SbBr4 (Cmmm)

This crystal was modelled from SbI4 (Imma; itself made from BiI4 by substitution) by replacing I by Br.

How was it computed?
We optimised the atoms and lattice with plane-wave PBE+D3(BJ) in Quantum ESPRESSO, keeping the symmetry. We then ran r2SCAN+rVV10 (VASP) on the result.

Computing times, on virtual CPUs of a shared server
Method | k-points | One run
PBE+D3(BJ) (Quantum ESPRESSO) | 5×5×5 | 1.8 min on 4 CPUs
r2SCAN+rVV10 (VASP) | 5×5×5 | not given
One run is the wall time to compute the 10-atom cell from scratch, at fixed geometry with those k-points, plus any analysis of its bands, orbitals and charges, which differs between methods.

The cell's proportions changed by 55% as it relaxed. A machine-learned potential finds that this structure, once disturbed, distorts and gains at least 6 meV per atom. The density of states is a broadened average over interpolated bands, and can be 20% or more from the value at the Fermi level itself. The orbitals' densities at the program's own Fermi level add up to more than the PBE+D3(BJ) density of states. Two such values in three are over 10% too low, and some by half. The formation energy's elemental references include the Br2 molecule.

Where are the atoms?
data_SbBr4
_symmetry_space_group_name_H-M 'Cmmm'
_symmetry_Int_Tables_number 65
_cell_length_a 8.143
_cell_length_b 9.913
_cell_length_c 3.973
_cell_angle_alpha 90
_cell_angle_beta 90
_cell_angle_gamma 90
loop_
_atom_site_label
_atom_site_fract_x
_atom_site_fract_y
_atom_site_fract_z
Sb1 0 0 0.5
Br1 0.3242 0 0.5
Br2 0 0.1992 0

What does the calculation predict?
Property | PBE+D3(BJ) | r2SCAN+rVV10
Formation energy (eV/atom) | −0.686 | n/a
Volume per atom (Å³) | 32.07 | n/a
Density of states within 0.4 eV of E_F (states/eV per atom) | 0.25 | 0.21

It has no band gap in PBE+D3(BJ), and the states at the Fermi level are mainly Br p and Sb s.